Relaxed structures: Ti2Cu

Films of Ti2Cu with (001) faces were cut to different thicknesses. Each has the bulk's composition, and bare surfaces. The in-plane lattice was held at the bulk's, and all atoms relaxed.

The (001) surface of Ti2Cu (I4/mmm), 5.3 Å film, relaxed in r2SCAN (VASP):
3
Lattice="2.9259 0 0 0 2.9259 0 0 0 16.4251" pbc="T T F"
Ti 0 0 6.58
Cu 1.463 1.463 8.213
Ti 0 0 9.845

The (001) surface of Ti2Cu (I4/mmm), 5.3 Å film, relaxed in PBEsol (VASP):
3
Lattice="2.8982 0 0 0 2.8982 0 0 0 16.4251" pbc="T T F"
Ti 0 0 6.579
Cu 1.449 1.449 8.213
Ti 0 0 9.846

The (001) surface of Ti2Cu (I4/mmm), 10.6 Å film, relaxed in r2SCAN (VASP):
6
Lattice="2.9259 0 0 0 2.9259 0 0 0 21.7224" pbc="T T F"
Ti 0 0 6.549
Cu 1.463 1.463 8.231
Ti 0 0 9.928
Ti 1.463 1.463 11.794
Cu 0 0 13.491
Ti 1.463 1.463 15.173

The (001) surface of Ti2Cu (I4/mmm), 10.6 Å film, relaxed in PBEsol (VASP):
6
Lattice="2.8982 0 0 0 2.8982 0 0 0 21.7224" pbc="T T F"
Ti 0 0 6.567
Cu 1.449 1.449 8.238
Ti 0 0 9.935
Ti 1.449 1.449 11.787
Cu 0 0 13.485
Ti 1.449 1.449 15.155

The (001) surface of Ti2Cu (I4/mmm), 15.9 Å film, relaxed in r2SCAN (VASP):
9
Lattice="2.9259 0 0 0 2.9259 0 0 0 27.0196" pbc="T T F"
Ti 0 0 6.529
Cu 1.463 1.463 8.205
Ti 0 0 9.905
Ti 1.463 1.463 11.784
Cu 0 0 13.51
Ti 1.463 1.463 15.235
Ti 0 0 17.115
Cu 1.463 1.463 18.814
Ti 0 0 20.491

The (001) surface of Ti2Cu (I4/mmm), 15.9 Å film, relaxed in PBEsol (VASP):
9
Lattice="2.8982 0 0 0 2.8982 0 0 0 27.0196" pbc="T T F"
Ti 0 0 6.572
Cu 1.449 1.449 8.235
Ti 0 0 9.933
Ti 1.449 1.449 11.793
Cu 0 0 13.51
Ti 1.449 1.449 15.227
Ti 0 0 17.087
Cu 1.449 1.449 18.785
Ti 0 0 20.448

The (001) surface of Ti2Cu (I4/mmm), 21.2 Å film, relaxed in r2SCAN (VASP):
12
Lattice="2.9259 0 0 0 2.9259 0 0 0 32.3169" pbc="T T F"
Ti 0 0 6.482
Cu 1.463 1.463 8.164
Ti 0 0 9.866
Ti 1.463 1.463 11.751
Cu 0 0 13.48
Ti 1.463 1.463 15.21
Ti 0 0 17.107
Cu 1.463 1.463 18.837
Ti 0 0 20.566
Ti 1.463 1.463 22.451
Cu 0 0 24.153
Ti 1.463 1.463 25.835

The (001) surface of Ti2Cu (I4/mmm), 21.2 Å film, relaxed in PBEsol (VASP):
12
Lattice="2.8982 0 0 0 2.8982 0 0 0 32.3169" pbc="T T F"
Ti 0 0 6.564
Cu 1.449 1.449 8.231
Ti 0 0 9.929
Ti 1.449 1.449 11.79
Cu 0 0 13.505
Ti 1.449 1.449 15.224
Ti 0 0 17.093
Cu 1.449 1.449 18.812
Ti 0 0 20.527
Ti 1.449 1.449 22.388
Cu 0 0 24.086
Ti 1.449 1.449 25.753
